Relaxed structures: AlB2N3

Biaxial strain was applied to AlB2N3 in the (001) plane. Positive strain is tensile. The atoms and the rest of the lattice relaxed, so that the only stress is the imposed one.

AlB2N3 (I-4m2), relaxed in SOGGA (VASP):
{"group": "I-4m2", "cell": {"a": 2.703, "c": 11.906}, "sites": [["Al", "2b", 0, 0, 0.5], ["B", "4e", 0, 0, 0.1759], ["N", "2c", 0, 0.5, 0.25], ["N", "4f", 0, 0.5, 0.6033]]}

AlB2N3 (I-4m2), -0.5% biaxial strain in the (001) plane, relaxed in r2SCAN (VASP):
{"group": "I-4m2", "cell": {"a": 2.699, "c": 11.924}, "sites": [["Al", "2b", 0, 0, 0.5], ["B", "4e", 0, 0, 0.1755], ["N", "2c", 0, 0.5, 0.25], ["N", "4f", 0, 0.5, 0.6022]]}

AlB2N3 (I-4m2), -0.5% biaxial strain in the (001) plane, relaxed in PBEsol (VASP):
{"group": "I-4m2", "cell": {"a": 2.694, "c": 11.948}, "sites": [["Al", "2b", 0, 0, 0.5], ["B", "4e", 0, 0, 0.1758], ["N", "2c", 0, 0.5, 0.25], ["N", "4f", 0, 0.5, 0.6032]]}

AlB2N3 (I-4m2), -0.5% biaxial strain in the (001) plane, relaxed in SOGGA (VASP):
{"group": "I-4m2", "cell": {"a": 2.689, "c": 11.94}, "sites": [["Al", "2b", 0, 0, 0.5], ["B", "4e", 0, 0, 0.1759], ["N", "2c", 0, 0.5, 0.25], ["N", "4f", 0, 0.5, 0.6034]]}

AlB2N3 (I-4m2), -0.5% biaxial strain in the (001) plane, relaxed in LDA (SIESTA):
{"group": "I-4m2", "cell": {"a": 2.679, "c": 11.857}, "sites": [["Al", "2b", 0, 0, 0.5], ["B", "4e", 0, 0, 0.1756], ["N", "2c", 0, 0.5, 0.25], ["N", "4f", 0, 0.5, 0.6026]]}

AlB2N3 (I-4m2), +0.5% biaxial strain in the (001) plane, relaxed in r2SCAN (VASP):
{"group": "I-4m2", "cell": {"a": 2.726, "c": 11.859}, "sites": [["Al", "2b", 0, 0, 0.5], ["B", "4e", 0, 0, 0.1755], ["N", "2c", 0, 0.5, 0.25], ["N", "4f", 0, 0.5, 0.602]]}

AlB2N3 (I-4m2), +0.5% biaxial strain in the (001) plane, relaxed in PBEsol (VASP):
{"group": "I-4m2", "cell": {"a": 2.721, "c": 11.879}, "sites": [["Al", "2b", 0, 0, 0.5], ["B", "4e", 0, 0, 0.1758], ["N", "2c", 0, 0.5, 0.25], ["N", "4f", 0, 0.5, 0.6031]]}

AlB2N3 (I-4m2), +0.5% biaxial strain in the (001) plane, relaxed in SOGGA (VASP):
{"group": "I-4m2", "cell": {"a": 2.716, "c": 11.87}, "sites": [["Al", "2b", 0, 0, 0.5], ["B", "4e", 0, 0, 0.1759], ["N", "2c", 0, 0.5, 0.25], ["N", "4f", 0, 0.5, 0.6033]]}

AlB2N3 (I-4m2), +0.5% biaxial strain in the (001) plane, relaxed in LDA (SIESTA):
{"group": "I-4m2", "cell": {"a": 2.706, "c": 11.789}, "sites": [["Al", "2b", 0, 0, 0.5], ["B", "4e", 0, 0, 0.1756], ["N", "2c", 0, 0.5, 0.25], ["N", "4f", 0, 0.5, 0.6025]]}

AlB2N3 (I-4m2), +1% biaxial strain in the (001) plane, relaxed in r2SCAN (VASP):
{"group": "I-4m2", "cell": {"a": 2.74, "c": 11.825}, "sites": [["Al", "2b", 0, 0, 0.5], ["B", "4e", 0, 0, 0.1755], ["N", "2c", 0, 0.5, 0.25], ["N", "4f", 0, 0.5, 0.602]]}

AlB2N3 (I-4m2), +1% biaxial strain in the (001) plane, relaxed in PBEsol (VASP):
{"group": "I-4m2", "cell": {"a": 2.734, "c": 11.844}, "sites": [["Al", "2b", 0, 0, 0.5], ["B", "4e", 0, 0, 0.1758], ["N", "2c", 0, 0.5, 0.25], ["N", "4f", 0, 0.5, 0.603]]}

AlB2N3 (I-4m2), +1% biaxial strain in the (001) plane, relaxed in SOGGA (VASP):
{"group": "I-4m2", "cell": {"a": 2.73, "c": 11.835}, "sites": [["Al", "2b", 0, 0, 0.5], ["B", "4e", 0, 0, 0.1758], ["N", "2c", 0, 0.5, 0.25], ["N", "4f", 0, 0.5, 0.6032]]}

AlB2N3 (I-4m2), +1% biaxial strain in the (001) plane, relaxed in LDA (SIESTA):
{"group": "I-4m2", "cell": {"a": 2.719, "c": 11.755}, "sites": [["Al", "2b", 0, 0, 0.5], ["B", "4e", 0, 0, 0.1755], ["N", "2c", 0, 0.5, 0.25], ["N", "4f", 0, 0.5, 0.6024]]}

AlB2N3 (I-4m2), +1% biaxial strain in the (001) plane, other dimensions held, relaxed in r2SCAN (VASP):
{"group": "I-4m2", "cell": {"a": 2.74, "c": 11.891}, "sites": [["Al", "2b", 0, 0, 0.5], ["B", "4e", 0, 0, 0.1754], ["N", "2c", 0, 0.5, 0.25], ["N", "4f", 0, 0.5, 0.6019]]}

AlB2N3 (I-4m2), +1% biaxial strain in the (001) plane, other dimensions held, relaxed in PBEsol (VASP):
{"group": "I-4m2", "cell": {"a": 2.734, "c": 11.914}, "sites": [["Al", "2b", 0, 0, 0.5], ["B", "4e", 0, 0, 0.1758], ["N", "2c", 0, 0.5, 0.25], ["N", "4f", 0, 0.5, 0.603]]}

AlB2N3 (I-4m2), +1% biaxial strain in the (001) plane, other dimensions held, relaxed in SOGGA (VASP):
{"group": "I-4m2", "cell": {"a": 2.73, "c": 11.906}, "sites": [["Al", "2b", 0, 0, 0.5], ["B", "4e", 0, 0, 0.1758], ["N", "2c", 0, 0.5, 0.25], ["N", "4f", 0, 0.5, 0.6032]]}

AlB2N3 (I-4m2), +1% biaxial strain in the (001) plane, other dimensions held, relaxed in LDA (SIESTA):
{"group": "I-4m2", "cell": {"a": 2.719, "c": 11.823}, "sites": [["Al", "2b", 0, 0, 0.5], ["B", "4e", 0, 0, 0.1755], ["N", "2c", 0, 0.5, 0.25], ["N", "4f", 0, 0.5, 0.6024]]}
